Triclinic Sn2HgBi2 from first principles

The starting structure is a calculated one from the Alexandria database (agm005843055).

Our DFT code relaxed the cell in PBEsol, with our DFT code's soft PAW datasets, plane waves to 420 eV, Gaussian smearing of 0.1 eV. That geometry also served for the hybrid HSE06 (our DFT code) and the hybrid HSE12 (our DFT code).

Computing times, on virtual CPUs of a shared AMD EPYC server
Method | k-points | One run
PBEsol (our DFT code) | 9×8×7 | 84 s on 1 CPU
r2SCAN (GPAW) | 9×8×7 | not given
r2SCAN-L (VASP) | 9×8×7 | not given
HSE06 (our DFT code) | 9×8×7 | 89 s on 8 CPUs
HSE12 (our DFT code) | 9×8×7 | 81 s on 8 CPUs
One run is the wall time to compute the 5-atom cell from scratch, at fixed geometry with those k-points, plus any analysis of its bands, orbitals and charges, which differs between methods.

The relaxed crystal lies within 0.1 Å of the higher symmetry C2/m. In a test of crystals so near a higher symmetry, about one in twenty had stopped over 1 meV per atom short of its minimum. HSE06 tends to make a metal's bands too wide and its moments too large, so a GGA is often nearer to measurement. HSE12 tends to make a metal's bands too wide and its moments too large, so a GGA is often nearer to measurement. HSE12 is a refit of the screened hybrid HSE06, with more exact exchange. The density of states is a broadened average over interpolated bands, and can be 20% or more from the value at the Fermi level itself.

data_Sn2HgBi2
_symmetry_space_group_name_H-M 'P-1'
_symmetry_Int_Tables_number 2
_cell_length_a 4.621
_cell_length_b 5.317
_cell_length_c 6.586
_cell_angle_alpha 66.42
_cell_angle_beta 73.76
_cell_angle_gamma 89.9
loop_
_atom_site_label
_atom_site_fract_x
_atom_site_fract_y
_atom_site_fract_z
Sn1 0.1839 0.4093 0.1801
Hg1 0 0 0
Bi1 0.6127 0.1929 0.6145

Property | Method and value
Formation energy (eV/atom) | PBEsol gives 0.013
Volume per atom (Å³) | PBEsol gives 28.25
Bulk modulus (GPa) | PBEsol gives 51
Density of states at E_F (states/eV per atom) | PBEsol gives 0.48, HSE06 gives 0.41, HSE12 gives 0.39
Shear modulus (GPa) | PBEsol gives 16
Debye temperature from elasticity (K) | PBEsol gives 138
Highest phonon at Γ (cm⁻¹) | PBEsol gives 111

It has no band gap in PBEsol, and the states at the Fermi level are mainly Bi p and Sn p. It has none in HSE06 or HSE12 either. The machine-learned potential SevenNet-0 has no result, as it relaxes the parent to another structure.

At 0 K, PBEsol finds no imaginary vibration at the zone centre.